Crystal record: MgZrRuAl (F-43m)

MgZrRuAl was modelled from MgZrRuGa (F-43m; itself made from Sc2RuGa by substitution) by replacing Ga by Al.

GPAW relaxed the cell in PBEsol, with GPAW's PBE PAW data sets, plane waves to 550 eV, Gaussian smearing of 0.1 eV. A copy was also relaxed with the machine-learned potential SevenNet-l3i5.

Computing times, on virtual CPUs of a shared server
Method | k-points | One run
PBEsol (GPAW) | 10×10×10 | 78 s on 2 CPUs
SevenNet-l3i5 | n/a | under 1 s on 1 CPU
One run is the wall time to compute the 4-atom cell from scratch, at fixed geometry with those k-points, plus any analysis of its bands, orbitals and charges, which differs between methods.

The density of states is a broadened average over interpolated bands, and can be 20% or more from the value at the Fermi level itself. The Fermi velocity is from interpolated bands, which at times puts it 10 to 20% too low.

Property | PBEsol | SevenNet-l3i5
Formation energy (eV/atom) | −0.273 | −0.281
Volume per atom (Å³) | 16.77 | 17.32
Bulk modulus (GPa) | n/a | 118
Density of states at E_F (states/eV per atom) | 0.74 | n/a
Mean Fermi velocity (10⁵ m/s) | 3.4 | n/a

It has no band gap in PBEsol, and the states at the Fermi level are mainly Ru d and Zr d.

At 0 K, SevenNet-l3i5 finds it unstable, with imaginary vibration in a supercell of 32 atoms (down to 35i cm⁻¹).

Cubic, F-43m (No. 216), with a = 6.450 Å
Mg 4c (1/4, 1/4, 1/4)
Al 4b (0, 0, 1/2)
Zr 4d (1/4, 1/4, 3/4)
Ru 4a (0, 0, 0)